Relaxed structures: MnFeNi14

One point defect at a time was put into MnFeNi14: Ni vacancy (site 1 of 5); Ni vacancy (site 5 of 5). The perfect cell has 32 atoms. Its lattice was held, and the atoms relaxed.

MnFeNi14 (P4/mmm), spin-polarized, relaxed in PBEsol:
{"group": "P4/mmm", "cell": {"a": 4.918, "c": 6.97}, "sites": [["Fe", "1c", 0.5, 0.5, 0], ["Mn", "1a", 0, 0, 0], ["Ni", "1b", 0, 0, 0.5], ["Ni", "1d", 0.5, 0.5, 0.5], ["Ni", "2e", 0, 0.5, 0.5], ["Ni", "2f", 0, 0.5, 0], ["Ni", "8r", 0.2508, 0.2508, 0.2513]]}

A neutral Ni vacancy (site 1 of 5) in MnFeNi14 (P4/mmm), 32-atom cell, spin-polarized, relaxed in PBEsol:
{"group": "I4/mmm", "cell": {"a": 6.955, "c": 13.939}, "sites": [["Fe", "4d", 0, 0.5, 0.25], ["Mn", "4e", 0, 0, 0.2507], ["Ni", "2a", 0, 0, 0], ["Ni", "4c", 0, 0.5, 0], ["Ni", "8f", 0.25, 0.25, 0.25], ["Ni", "8h", 0.2493, 0.2493, 0.5], ["Ni", "16n", 0, 0.2484, 0.3775], ["Ni", "16n", 0, 0.2513, 0.1244]]}

A neutral Ni vacancy (site 5 of 5) in MnFeNi14 (P4/mmm), 32-atom cell, spin-polarized, relaxed in PBEsol:
31
Lattice="-4.9182 4.9182 0 4.9182 4.9182 0 0 -4.9182 -6.9697" pbc="T T T"
Ni -0.005 -2.447 -6.962
Ni -2.447 -0.005 -6.962
Mn -4.876 0.043 -6.904
Fe -2.49 2.429 -6.93
Ni 1.229 -1.252 -5.215
Ni -1.232 -1.232 -5.223
Ni -1.252 1.229 -5.215
Ni 1.23 1.23 -5.22
Ni 3.68 1.246 -5.208
Ni -1.234 3.684 -5.21
Ni 1.246 3.68 -5.208
Ni 0.004 -2.463 -3.501
Ni -2.463 0.004 -3.501
Ni -0.001 -0.001 -3.484
Ni -2.488 2.43 -3.521
Ni -0.007 2.462 -3.487
Ni 2.46 2.46 -3.477
Ni -2.457 4.911 -3.487
Ni 0.027 4.945 -3.529
Ni -1.232 1.231 -1.75
Ni -3.687 3.686 -1.75
Ni -1.233 3.685 -1.778
Ni 1.234 3.686 -1.754
Ni -1.232 6.152 -1.754
Ni 1.233 6.151 -1.767
Ni 1.233 1.233 -1.74
Ni 3.687 3.687 -1.74
Fe -2.463 2.455 -0.012
Mn 0.005 4.923 -0.009
Ni 2.472 4.908 0
Ni -0.01 7.39 0
